Relaxed structures: In2AlN2As

In In2AlN2As, one Al atom in 4 (site 1 of 2) was replaced by Zn, Cd or Pb. All runs used one cell of 24 atoms, in which the atoms and the lattice relaxed.

Zn substituting for Al (site 1 of 2) in In2AlN2As (Pm), 1 in 4, relaxed in PBEsol:
24
Lattice="0 -6.9708 0 6.4548 -3.4854 0.1163 0.1674 -3.4854 9.0396" pbc="T T T"
In 6.208 -6.973 0.307
In 6.208 -3.484 0.307
As 3.611 -8.714 2.028
As 3.668 -5.228 1.968
N 6.299 -10.451 2.592
N 6.299 -6.976 2.592
In 1.953 -6.934 2.775
In 1.953 -3.522 2.775
Al 5.73 -8.714 3.349
Al 5.73 -5.228 3.34
N 5.642 -5.228 5.225
N 5.651 -8.714 5.255
As 2.31 -7.012 5.28
As 2.31 -3.444 5.28
In 4.682 -10.464 6.091
In 4.682 -6.964 6.091
In 0.874 -8.714 6.497
In 0.949 -5.228 6.454
N 4.363 -10.551 8.228
N 4.363 -6.876 8.228
N 1.11 -8.714 8.6
Zn 3.307 -8.714 8.635
N 1.258 -5.228 8.588
Al 3.382 -5.228 8.658

Cd substituting for Al (site 1 of 2) in In2AlN2As (Pm), 1 in 4, relaxed in PBEsol:
24
Lattice="0 -7.034 0 6.5281 -3.517 0.109 0.1617 -3.517 9.0376" pbc="T T T"
In 6.275 -7.02 0.303
In 6.275 -3.531 0.303
As 3.641 -8.793 2.032
As 3.697 -5.276 2.074
N 6.385 -10.548 2.586
N 6.385 -7.037 2.586
In 1.972 -7.015 2.808
In 1.972 -3.536 2.808
Al 5.802 -8.793 3.323
Al 5.813 -5.276 3.321
N 5.719 -8.793 5.235
N 5.686 -5.276 5.194
As 2.317 -7.108 5.327
As 2.317 -3.443 5.327
In 4.736 -10.558 6.042
In 4.736 -7.027 6.042
In 0.957 -5.276 6.448
In 0.8 -8.793 6.499
N 4.495 -10.724 8.179
N 4.495 -6.861 8.179
N 0.987 -8.793 8.594
Cd 3.285 -8.793 8.584
N 1.254 -5.276 8.583
Al 3.495 -5.276 8.639

Pb substituting for Al (site 1 of 2) in In2AlN2As (Pm), 1 in 4, relaxed in PBEsol:
24
Lattice="0 -7.0999 0 6.9118 -3.5499 0.0264 0.063 -3.5499 8.8811" pbc="T T T"
In 6.644 -7.067 0.23
In 6.644 -3.583 0.23
As 3.778 -8.875 2.028
As 3.808 -5.325 2.074
N 6.745 -10.651 2.49
N 6.745 -7.099 2.49
In 2.004 -7.082 2.748
In 2.004 -3.568 2.748
Al 6.106 -8.875 3.168
Al 6.128 -5.325 3.155
N 5.939 -5.325 5.02
N 5.963 -8.875 5.06
As 2.372 -7.167 5.292
As 2.372 -3.483 5.292
In 4.934 -10.655 5.783
In 4.934 -7.094 5.783
In 0.875 -5.325 6.338
In 0.715 -8.875 6.37
N 4.845 -10.82 7.926
N 4.845 -6.93 7.926
Pb 3.37 -8.875 8.25
N 0.817 -5.325 8.432
Al 4.225 -12.425 8.508
N 0.773 -8.875 8.482
